Crystal record: Sn4SiGeP8 (Pm)

This crystal was derived from Si3N4 (P63/m) by replacing 16.7% of the Si by Ge in an ordered pattern, then replacing 80% of the Si by Sn in an ordered pattern, then replacing N by P.

r2SCAN: meta-GGA DFT (VASP), gave the structure
PBE: plane-wave DFT (VASP), relaxed for itself
PET-OMAD-S: machine-learned potential, relaxed for itself

Computing times, on virtual CPUs of a shared server
Method | k-points | One run
r2SCAN (VASP) | 4×4×8 | 4.5 min on 12 CPUs
PBE (VASP) | 4×4×8 | 3 min on 8 CPUs
PET-OMAD-S | n/a | under 1 s on 1 CPU
One run is the wall time to compute the 14-atom cell from scratch, at fixed geometry with those k-points, plus any analysis of its bands, orbitals and charges, which differs between methods.

An atom moved by 0.9 Å as the cell relaxed, so its bonds may not be those that it was built with. A machine-learned potential finds that this structure, once disturbed, distorts and gains at least 31 meV per atom. The density of states is a broadened average over interpolated bands, and can be 20% or more from the value at the Fermi level itself. The formation energy's elemental references include orthorhombic P.

The crystal is monoclinic (Pm). Its primitive cell in POSCAR format:
Sn4SiGeP8
1.0
10.2197 -0.0829 0
-5.1751 9.0931 0
0 0 3.9029
P Ge Sn Si
8 1 4 1
Direct
0.3499 0.6933 0.75
0.6769 0.3295 0.25
0.0049 0.6095 0.75
0.2077 0.9511 0.25
0.634 0.6565 0.25
0.3958 0.3769 0.75
0.0192 0.2542 0.25
0.6578 0.056 0.75
0.2357 0.833 0.75
0.3955 0.2265 0.25
0.8475 0.6022 0.25
0.1649 0.4187 0.75
0.6358 0.8061 0.75
0.7743 0.1865 0.25

Formation energy (eV/atom): r2SCAN gives 0.189, PBE gives 0.193, PET-OMAD-S gives 0.197
Volume per atom (Å³): r2SCAN gives 25.79, PBE gives 26.29, PET-OMAD-S gives 24.77
Density of states within 0.4 eV of E_F (states/eV per atom): r2SCAN gives 0.14, PBE gives 0.21

It has no band gap in r2SCAN.

At 0 K, PET-OMAD-S finds it unstable, with imaginary vibration at the zone centre (down to 143i cm⁻¹). In r2SCAN it is unstable against its elements.